Relaxed structures: HfZrO4

Shear strain was applied to HfZrO4 between [110] and [001]. The strain is the decrease of the right angle between them, in hundredths of a radian. Indices refer to the conventional cell of the ordered crystal (I41/a). On the tetragonal axes of the simpler crystal in which Zr and Hf aren't told apart, [001] is of the type <001> and [110] is of the type <100>. Only the atoms relaxed in the strained cells.

HfZrO4 (I41/a), +1.5% shear strain between [110] and [001], relaxed in PBE (GPAW):
{"group": "P-1", "cell": {"a": 5.104, "b": 5.104, "c": 6.322, "alpha": 66.74, "beta": 66.74, "gamma": 90.0}, "sites": [["Hf", "2i", 0.3719, 0.1221, 0.2502], ["O", "2i", 0.0182, 0.7805, 0.4459], ["O", "2i", 0.226, 0.4808, 0.0542], ["O", "2i", 0.2812, 0.036, 0.9457], ["O", "2i", 0.4645, 0.7268, 0.554], ["Zr", "2i", 0.1279, 0.3781, 0.75]]}

HfZrO4 (I41/a), +3% shear strain between [110] and [001], relaxed in PBE (GPAW):
{"group": "P-1", "cell": {"a": 5.104, "b": 5.104, "c": 6.278, "alpha": 67.12, "beta": 67.12, "gamma": 89.99}, "sites": [["Hf", "2i", 0.3686, 0.119, 0.2508], ["O", "2i", 0.0183, 0.7803, 0.4457], ["O", "2i", 0.2249, 0.4791, 0.0549], ["O", "2i", 0.2817, 0.0359, 0.9452], ["O", "2i", 0.4649, 0.7269, 0.5541], ["Zr", "2i", 0.1307, 0.3812, 0.7501]]}

HfZrO4 (I41/a), +4.5% shear strain between [110] and [001], relaxed in PBE (GPAW):
{"group": "P-1", "cell": {"a": 5.104, "b": 5.104, "c": 6.233, "alpha": 67.49, "beta": 67.49, "gamma": 89.99}, "sites": [["Hf", "2i", 0.3652, 0.1156, 0.2518], ["O", "2i", 0.0182, 0.78, 0.4456], ["O", "2i", 0.2234, 0.4768, 0.056], ["O", "2i", 0.2821, 0.0356, 0.9445], ["O", "2i", 0.4651, 0.727, 0.5543], ["Zr", "2i", 0.1335, 0.3841, 0.7501]]}
